Relaxed structures: SrV3O7

In SrV3O7, one O atom in 28 (2-fold site) was replaced by P or Cl. All runs used one cell of 44 atoms, in which the atoms and the lattice relaxed.

P substituting for O (2-fold site) in SrV3O7 (Pmmn), 1 in 28, spin-polarized, relaxed in HSE06:
44
Lattice="-5.2781 -0.0369 -5.7282 5.2781 -0.0369 -5.7282 0 -10.3928 -0.0715" pbc="T T T"
O 0.049 -8.445 -10.892
O -0.087 -1.997 -10.794
V 0.002 -8.05 -9.341
V -0.026 -2.422 -9.25
O -1.229 -6.574 -8.926
O 1.257 -6.623 -8.876
O 1.231 -3.896 -8.929
O -1.263 -3.855 -8.815
O 1.38 -9.167 -8.529
O -1.385 -9.049 -8.39
O 1.4 -1.434 -8.372
O -1.38 -1.393 -8.251
V 0.005 -5.244 -8.178
V 2.639 -7.751 -8.15
V -2.639 -7.595 -8.017
V 2.639 -2.882 -8.008
V -2.639 -2.828 -7.857
Sr 0.092 -10.394 -6.652
O -0.008 -5.221 -6.579
O -2.639 -7.165 -6.474
O 2.639 -3.252 -6.45
O -2.639 -3.239 -6.309
P 2.639 -7.667 -6.14
O -0.049 -8.408 -5.164
O 0.087 -1.96 -5.066
O -2.639 -0.101 -5.016
Sr -2.639 -5.242 -4.929
Sr 2.639 -5.03 -4.821
O 2.639 -0.099 -4.823
V -0.002 -8.013 -3.613
V 0.026 -2.385 -3.522
V -2.639 -0.073 -3.418
V 2.639 -10.405 -3.298
O 1.229 -6.537 -3.198
O -1.231 -3.859 -3.201
O -1.257 -6.586 -3.148
O 1.263 -3.818 -3.087
O -1.38 -9.13 -2.801
O 1.385 -9.012 -2.662
O -1.4 -1.397 -2.644
O 1.38 -1.356 -2.522
V -0.005 -5.207 -2.45
Sr -0.092 -10.358 -0.924
O 0.008 -5.184 -0.851

P substituting for O (2-fold site) in SrV3O7 (Pmmn), 1 in 28, spin-polarized, relaxed in PBEsol:
44
Lattice="-5.2365 -0.0168 -5.541 5.2365 -0.0168 -5.541 0 -10.4011 -0.0323" pbc="T T T"
O 0.088 -8.318 -10.595
O -0.085 -2.01 -10.533
V 0.03 -8.004 -9.01
V -0.029 -2.408 -8.964
O -1.204 -6.543 -8.574
O 1.217 -3.87 -8.601
O 1.246 -6.569 -8.525
O -1.251 -3.836 -8.492
O 1.363 -9.172 -8.25
O -1.368 -9.033 -8.13
O 1.392 -1.401 -8.121
O -1.371 -1.359 -7.992
V 2.618 -7.748 -7.845
V 0.006 -5.206 -7.833
V -2.618 -7.59 -7.733
V 2.618 -2.841 -7.716
V -2.618 -2.789 -7.567
Sr 0.107 -10.368 -6.385
O -2.618 -7.216 -6.159
O -0.002 -5.183 -6.209
O 2.618 -3.167 -6.131
O -2.618 -3.164 -5.992
P 2.618 -7.768 -5.799
O -0.088 -8.301 -5.054
O 0.085 -1.993 -4.992
O -2.618 -0.081 -4.992
Sr -2.618 -5.23 -4.756
O 2.618 -0.118 -4.791
Sr 2.618 -5.068 -4.685
V -0.03 -7.988 -3.469
V 0.029 -2.391 -3.423
V -2.618 -0.075 -3.371
V 2.618 -0.013 -3.171
O -1.217 -3.854 -3.06
O -1.246 -6.552 -2.984
O 1.204 -6.526 -3.033
O 1.251 -3.819 -2.951
O -1.363 -9.155 -2.709
O 1.368 -9.016 -2.589
O -1.392 -1.385 -2.58
O 1.371 -1.342 -2.451
V -0.006 -5.19 -2.292
Sr -0.107 -10.351 -0.844
O 0.002 -5.167 -0.668

P substituting for O (2-fold site) in SrV3O7 (Pmmn), 1 in 28, spin-polarized, relaxed in r2SCAN:
44
Lattice="-5.2706 -0.0228 -5.5861 5.2706 -0.0228 -5.5861 0 -10.4399 -0.0437" pbc="T T T"
O 0.094 -8.376 -10.687
O -0.087 -2.049 -10.608
V 0.016 -8.041 -9.11
V -0.028 -2.434 -9.038
O -1.219 -6.573 -8.655
O 1.227 -3.899 -8.666
O 1.259 -6.615 -8.598
O -1.261 -3.859 -8.55
O 1.379 -9.194 -8.329
O -1.379 -9.079 -8.208
O 1.398 -1.41 -8.198
O -1.378 -1.374 -8.061
V 2.635 -7.777 -7.914
V 0.004 -5.241 -7.899
V -2.635 -7.633 -7.795
V 2.635 -2.85 -7.782
V -2.635 -2.801 -7.619
Sr 0.099 -10.425 -6.456
O -0.009 -5.216 -6.278
O -2.635 -7.252 -6.225
O 2.635 -3.17 -6.2
O -2.635 -3.167 -6.045
P 2.635 -7.76 -5.884
O -0.094 -8.353 -5.101
O 0.087 -2.026 -5.021
O -2.635 -0.083 -5.016
Sr -2.635 -5.253 -4.799
O 2.635 -0.138 -4.814
Sr 2.635 -5.064 -4.711
V -0.016 -8.018 -3.524
V 0.028 -2.411 -3.452
V -2.635 -0.066 -3.398
V 2.635 -0.019 -3.199
O 1.219 -6.551 -3.069
O -1.227 -3.876 -3.08
O -1.259 -6.593 -3.012
O 1.261 -3.836 -2.964
O -1.379 -9.171 -2.742
O 1.379 -9.056 -2.621
O -1.398 -1.387 -2.612
O 1.378 -1.352 -2.475
V -0.004 -5.219 -2.313
Sr -0.099 -10.402 -0.87
O 0.009 -5.193 -0.692

Cl substituting for O (2-fold site) in SrV3O7 (Pmmn), 1 in 28, spin-polarized, relaxed in HSE06:
44
Lattice="-5.3112 -0.0067 -5.7215 5.3112 -0.0067 -5.7215 0 -10.4218 -0.0132" pbc="T T T"
O 0.046 -8.487 -10.792
O -0.04 -1.955 -10.768
V -0.021 -8.047 -9.259
V -0.01 -2.382 -9.224
O -1.262 -6.57 -8.86
O 1.212 -6.55 -8.916
O 1.242 -3.848 -8.89
O -1.265 -3.819 -8.826
O 1.366 -9.134 -8.398
O -1.408 -9.042 -8.305
V 2.656 -7.665 -8.307
O -1.396 -1.357 -8.263
O 1.408 -1.397 -8.31
V -0.012 -5.209 -8.174
V 2.656 -2.847 -7.958
V -2.656 -7.583 -7.928
V -2.656 -2.791 -7.886
Sr 0.043 -10.419 -6.58
O 0.006 -5.202 -6.574
O -2.656 -7.15 -6.381
O 2.656 -3.252 -6.408
O -2.656 -3.193 -6.335
Cl 2.656 -7.545 -6.045
O -0.046 -8.48 -5.071
O 0.04 -1.948 -5.047
Sr -2.656 -5.159 -4.926
O -2.656 -0.064 -4.919
Sr 2.656 -5.067 -4.805
O 2.656 -0.063 -4.833
V 0.021 -8.041 -3.537
V 0.01 -2.375 -3.503
V 2.656 -10.417 -3.252
V -2.656 -0.046 -3.322
O -1.212 -6.544 -3.194
O -1.242 -3.842 -3.169
O 1.262 -6.564 -3.138
O 1.265 -3.812 -3.105
O -1.366 -9.127 -2.676
O 1.408 -9.035 -2.583
O -1.408 -1.391 -2.588
V 0.012 -5.202 -2.452
O 1.396 -1.35 -2.541
Sr -0.043 -10.413 -0.858
O -0.006 -5.195 -0.853

Cl substituting for O (2-fold site) in SrV3O7 (Pmmn), 1 in 28, spin-polarized, relaxed in PBEsol:
44
Lattice="-5.2644 0.0067 -5.5349 5.2644 0.0067 -5.5349 0 -10.4285 0.012" pbc="T T T"
O 0.082 -8.392 -10.503
O -0.035 -1.999 -10.516
V 0.011 -8.008 -8.938
V -0.011 -2.381 -8.942
O 1.208 -6.507 -8.603
O 1.23 -3.829 -8.555
O -1.239 -6.555 -8.517
O -1.25 -3.812 -8.5
O 1.341 -9.146 -8.107
O -1.393 -9.034 -8.059
O 1.398 -1.366 -8.067
V 2.632 -7.681 -8.036
O -1.387 -1.332 -8.019
V -0.003 -5.188 -7.832
V 2.632 -2.806 -7.664
V -2.632 -7.588 -7.636
V -2.632 -2.762 -7.599
Sr 0.031 -10.416 -6.325
O 0.032 -5.193 -6.207
O -2.632 -7.216 -6.057
O 2.632 -3.152 -6.083
O -2.632 -3.113 -6.018
Cl 2.632 -7.591 -5.791
O -0.082 -8.398 -4.968
O 0.035 -2.005 -4.981
O -2.632 -0.044 -4.881
Sr -2.632 -5.155 -4.758
O 2.632 -0.069 -4.814
Sr 2.632 -5.081 -4.665
V -0.011 -8.015 -3.403
V 0.011 -2.387 -3.407
V -2.632 -0.032 -3.262
V 2.632 -10.422 -3.184
O -1.208 -6.513 -3.068
O 1.239 -6.562 -2.982
O -1.23 -3.836 -3.02
O 1.25 -3.819 -2.966
O -1.341 -9.153 -2.573
O 1.393 -9.041 -2.524
O -1.398 -1.373 -2.532
O 1.387 -1.338 -2.484
V 0.003 -5.194 -2.297
Sr -0.031 -10.423 -0.79
O -0.032 -5.2 -0.672

Cl substituting for O (2-fold site) in SrV3O7 (Pmmn), 1 in 28, spin-polarized, relaxed in r2SCAN:
44
Lattice="-5.3004 0.0018 -5.5339 5.3004 0.0018 -5.5339 0 -10.4902 0.0028" pbc="T T T"
O 0.077 -8.43 -10.526
O -0.04 -2.045 -10.519
V -0.007 -8.057 -8.963
V -0.012 -2.415 -8.946
O 1.213 -6.559 -8.582
O -1.254 -6.597 -8.509
O 1.239 -3.868 -8.546
O -1.261 -3.842 -8.482
O 1.359 -9.199 -8.148
O -1.404 -9.099 -8.069
O 1.406 -1.384 -8.08
V 2.65 -7.729 -8.046
O -1.394 -1.346 -8.027
V -0.008 -5.229 -7.82
V 2.65 -2.823 -7.66
V -2.65 -7.652 -7.625
V -2.65 -2.771 -7.586
Sr 0.042 -10.483 -6.34
O 0.017 -5.225 -6.197
O 2.65 -3.157 -6.08
O -2.65 -7.284 -6.047
O -2.65 -3.109 -6.005
Cl 2.65 -7.632 -5.785
O -0.077 -8.432 -4.992
O 0.04 -2.047 -4.985
O -2.65 -0.054 -4.906
Sr -2.65 -5.184 -4.762
O 2.65 -0.08 -4.817
Sr 2.65 -5.107 -4.655
V 0.007 -8.059 -3.429
V 0.012 -2.417 -3.413
V -2.65 -0.046 -3.287
V 2.65 0.002 -3.202
O -1.213 -6.561 -3.048
O 1.254 -6.598 -2.975
O -1.239 -3.869 -3.012
O 1.261 -3.844 -2.948
O -1.359 -9.201 -2.614
O 1.404 -9.101 -2.535
O -1.406 -1.386 -2.546
O 1.394 -1.348 -2.493
V 0.008 -5.231 -2.286
Sr -0.042 -10.485 -0.806
O -0.017 -5.227 -0.664
